Relaxed structures: YAu8Al4

One point defect at a time was put into YAu8Al4: Al vacancy; Au-on-Al antisite; Y-on-Au antisite (next to 4 Al, 5 Au and 1 Y). The perfect cell has 26 atoms. Its lattice was held, and the atoms relaxed.

YAu8Al4 (P-1), relaxed in r2SCAN:
{"group": "P-1", "cell": {"a": 5.518, "b": 7.006, "c": 7.006, "alpha": 81.08, "beta": 66.82, "gamma": 66.81}, "sites": [["Al", "1b", 0, 0, 0.5], ["Al", "1c", 0, 0.5, 0], ["Al", "1e", 0.5, 0.5, 0], ["Al", "1f", 0.5, 0, 0.5], ["Au", "2i", 0.0003, 0.675, 0.325], ["Au", "2i", 0.2808, 0.2192, 0.2192], ["Au", "2i", 0.3249, 0.675, 0.675], ["Au", "2i", 0.4999, 0.2194, 0.7806], ["Y", "1a", 0, 0, 0]]}

YAu8Al4 (P-1), relaxed in PBEsol:
{"group": "P-1", "cell": {"a": 5.476, "b": 6.954, "c": 6.954, "alpha": 81.08, "beta": 66.82, "gamma": 66.82}, "sites": [["Al", "1b", 0, 0, 0.5], ["Al", "1c", 0, 0.5, 0], ["Al", "1e", 0.5, 0.5, 0], ["Al", "1f", 0.5, 0, 0.5], ["Au", "2i", 0.0003, 0.6702, 0.3298], ["Au", "2i", 0.2815, 0.2185, 0.2185], ["Au", "2i", 0.3297, 0.6702, 0.6702], ["Au", "2i", 0.4997, 0.2183, 0.7816], ["Y", "1a", 0, 0, 0]]}

A neutral Al vacancy in YAu8Al4 (P-1), 26-atom cell, relaxed in r2SCAN:
25
Lattice="-4.5539 4.5541 -2.7592 -4.5539 -4.5537 -2.7586 -4.5539 4.5534 8.2764" pbc="T T T"
Au -4.557 -1.576 -2.755
Au -7.097 0.077 -2.802
Au -9.087 2.083 -2.785
Al -6.814 2.327 -1.52
Al -6.835 -2.239 -1.397
Al -2.277 2.277 -1.38
Au -6.163 0.03 -0.009
Au -2.978 0.027 -0.01
Y 0 0 0
Au -4.561 2.624 -0.031
Au -9.1 2.947 0.027
Au -6.551 4.595 -0.019
Al -6.831 2.277 1.379
Au -4.561 1.606 2.732
Au -7.111 -0.041 2.778
Au -9.101 1.93 2.79
Au -10.683 4.527 2.769
Au -7.498 4.524 2.768
Y -4.554 4.554 2.759
Al -2.277 2.277 4.138
Al -6.827 6.793 4.155
Al -6.848 2.227 4.278
Au -4.575 2.471 5.543
Au -9.104 6.129 5.513
Au -6.564 4.476 5.561

A neutral Al vacancy in YAu8Al4 (P-1), 26-atom cell, relaxed in PBEsol:
25
Lattice="-4.5201 4.5206 -2.7383 -4.5201 -4.5201 -2.7375 -4.5201 4.5197 8.2133" pbc="T T T"
Au -7.058 0.068 -2.791
Au -9.027 2.043 -2.773
Au -4.527 -1.521 -2.727
Al -6.757 2.316 -1.542
Al -6.796 -2.223 -1.385
Al -2.26 2.26 -1.369
Au -6.078 0.03 -0.018
Au -3.008 0.027 -0.014
Y 0 0 0
Au -4.535 2.601 -0.033
Au -9.028 2.969 0.016
Au -6.504 4.552 -0.021
Al -6.78 2.26 1.369
Au -4.532 1.551 2.722
Y -4.52 4.52 2.737
Au -7.057 -0.032 2.758
Au -9.025 1.919 2.77
Au -10.552 4.493 2.751
Au -7.482 4.49 2.756
Al -2.26 2.26 4.107
Al -6.764 6.743 4.122
Al -6.803 2.204 4.28
Au -4.533 2.477 5.511
Au -6.503 4.452 5.529
Au -9.033 6.041 5.465

A neutral Au-on-Al antisite in YAu8Al4 (P-1), 26-atom cell, relaxed in r2SCAN:
26
Lattice="-4.5539 4.5541 -2.7592 -4.5539 -4.5537 -2.7586 -4.5539 4.5534 8.2764" pbc="T T T"
Au -4.679 -1.554 -2.756
Au -7.217 -0.065 -2.683
Au -9.213 1.958 -2.715
Al -6.857 2.271 -1.471
Au -2.277 -2.277 -1.379
Al -2.277 2.277 -1.38
Au -4.641 2.539 -0.057
Au -6.153 0.009 0.008
Y 0 0 0
Au -2.998 0.107 0.009
Au -9.094 2.953 0.016
Au -6.627 4.522 -0.016
Al -11.328 2.278 1.367
Al -6.831 2.277 1.379
Al -2.333 2.276 1.391
Au -4.568 1.601 2.743
Au -10.663 4.447 2.749
Au -7.035 0.032 2.774
Au -9.021 2.015 2.816
Au -7.508 4.544 2.75
Y -4.554 4.554 2.759
Al -2.277 2.277 4.138
Al -6.805 2.282 4.23
Au -6.445 4.619 5.441
Au -4.449 2.595 5.473
Au -8.983 6.108 5.514

A neutral Au-on-Al antisite in YAu8Al4 (P-1), 26-atom cell, relaxed in PBEsol:
26
Lattice="-4.5201 4.5206 -2.7383 -4.5201 -4.5201 -2.7375 -4.5201 4.5197 8.2133" pbc="T T T"
Au -4.631 -1.499 -2.733
Au -7.157 -0.062 -2.665
Au -9.137 1.942 -2.695
Al -6.801 2.26 -1.462
Au -2.26 -2.26 -1.369
Al -2.26 2.26 -1.369
Au -4.597 2.528 -0.055
Au -6.071 0.008 0.008
Y 0 0 0
Au -3.027 0.094 0.003
Au -9.028 2.975 0.015
Au -6.557 4.489 -0.021
Al -11.248 2.266 1.359
Al -6.78 2.26 1.369
Al -2.313 2.254 1.378
Au -4.532 1.545 2.722
Au -10.533 4.426 2.735
Au -7.489 4.512 2.73
Y -4.52 4.52 2.737
Au -7.003 0.031 2.759
Au -8.963 1.992 2.792
Al -2.26 2.26 4.107
Al -6.759 2.261 4.199
Au -4.423 2.578 5.432
Au -6.404 4.582 5.403
Au -8.929 6.02 5.47

A neutral Y-on-Au antisite (next to 4 Al, 5 Au and 1 Y) in YAu8Al4 (P-1), 26-atom cell, relaxed in r2SCAN:
26
Lattice="-4.5539 4.5541 -2.7592 -4.5539 -4.5537 -2.7586 -4.5539 4.5534 8.2764" pbc="T T T"
Au -7.195 0 -3.032
Au -4.752 -1.62 -2.779
Au -4.752 1.621 -2.779
Au -9.137 2.041 -2.681
Al -2.387 -2.213 -1.387
Al -2.387 2.214 -1.388
Al -6.871 2.277 -1.36
Y -8.886 0 -0.096
Au -6.076 0 -0.056
Au -6.498 4.554 -0.055
Au -2.946 0 0.035
Au -4.583 2.514 0.078
Au -9.088 2.989 0.089
Al -6.885 -2.211 1.397
Al -6.885 2.21 1.397
Al -2.317 2.277 1.399
Au -9.229 1.614 2.7
Au -7.065 4.554 2.686
Au -4.534 1.565 2.848
Y -13.589 4.554 2.778
Y -9.855 4.554 2.809
Au -6.934 0 2.973
Al -6.986 2.303 4.141
Al -6.986 6.805 4.141
Au -4.676 2.939 5.459
Au -6.996 4.554 5.511

A neutral Y-on-Au antisite (next to 4 Al, 5 Au and 1 Y) in YAu8Al4 (P-1), 26-atom cell, relaxed in PBEsol:
26
Lattice="-4.5201 4.5206 -2.7383 -4.5201 -4.5201 -2.7375 -4.5201 4.5197 8.2133" pbc="T T T"
Au -7.156 0 -2.975
Au -4.716 -1.572 -2.757
Au -4.716 1.572 -2.758
Au -9.071 2.024 -2.668
Al -2.365 -2.203 -1.38
Al -2.365 2.203 -1.38
Al -6.82 2.259 -1.352
Y -8.824 0 -0.087
Au -6.004 0 -0.057
Au -6.44 4.52 -0.056
Au -2.968 0 0.04
Au -4.551 2.497 0.069
Au -9.014 2.991 0.086
Al -6.83 -2.192 1.385
Al -6.83 2.191 1.385
Al -2.3 2.262 1.386
Au -9.153 1.606 2.681
Au -7.025 4.52 2.662
Au -4.494 1.529 2.824
Y -13.499 4.52 2.756
Y -9.795 4.52 2.787
Au -6.882 0 2.926
Al -6.938 2.28 4.115
Al -6.938 6.76 4.115
Au -4.634 2.913 5.419
Au -6.915 4.52 5.471
